TiSi2Se6 (P-31m)

TiSi2Se6 was built from ZrSn2O6 (P-31m) by replacing Zr by Ti, then replacing Sn by Si, then replacing O by Se.

We optimised the atoms and lattice with plane-wave r2SCAN in our DFT code, keeping the symmetry. For comparison we relaxed it with the hybrid HSE06 (our DFT code), PBEsol (our DFT code) and the machine-learned potential MACE-MPA-0.

Computing times, on virtual CPUs of a shared AMD EPYC server
Method | k-points | One run
r2SCAN (our DFT code) | 6×6×6 | 45 s on 1 CPU
r2SCAN (VASP) | 6×6×6 | not given
PBEsol (our DFT code) | 6×6×6 | 33 s on 1 CPU
MS1 (VASP) | 6×6×6 | not given
LAK (VASP) | 6×6×6 | not given
HSE06 (our DFT code) | 6×6×6 | 58 s on 6 CPUs
HISS (our DFT code) | 6×6×6 | 60 s on 6 CPUs
MACE-MPA-0 | n/a | under 1 s on 1 CPU
One run is the wall time to compute the 9-atom cell from scratch, at fixed geometry with those k-points, plus any analysis of its bands, orbitals and charges, which differs between methods.

HSE06 tends to make a metal's bands too wide and its moments too large, so a GGA is often nearer to measurement. The density of states is a broadened average over interpolated bands, and can be 20% or more from the value at the Fermi level itself.

Property | r2SCAN | HSE06 | PBEsol | MACE-MPA-0
Formation energy (eV/atom) | −0.477 | −0.436 | −0.457 | −0.371
Volume per atom (Å³) | 20.67 | 20.31 | 20.14 | 21.07
Bulk modulus (GPa) | n/a | 90 | 86 | 73
Density of states at E_F (states/eV per atom) | 0.22 | 0.11 | 0.29 | n/a
Shear modulus (GPa) | n/a | 51 | 41 | 28
Debye temperature from elasticity (K) | n/a | 377 | 341 | 286

It has no band gap in r2SCAN, and the states at the Fermi level are mainly Se p and Ti d. It has none in HSE06 or HISS either. Local-orbital vdW-DF2 in the program SIESTA disagrees on the volume per atom, giving 23.38 Å³.

At 0 K, PBEsol finds no imaginary vibration at the zone centre, though local-orbital vdW-DF2 in the program SIESTA finds it unstable, with imaginary vibration at the zone centre (down to 25i cm⁻¹).

The crystal is trigonal (P-31m). Its primitive cell in POSCAR format:
TiSi2Se6
1.0
6.1841 0 0
-3.092 5.3556 0
0 0 5.617
Se Ti Si
6 1 2
Direct
0.3465 0 0.2527
0.6535 0 0.7472
0 0.3465 0.2527
0 0.6535 0.7472
0.6535 0.6535 0.2527
0.3465 0.3465 0.7472
0 0 0
0.3333 0.6667 0.5
0.6667 0.3333 0.5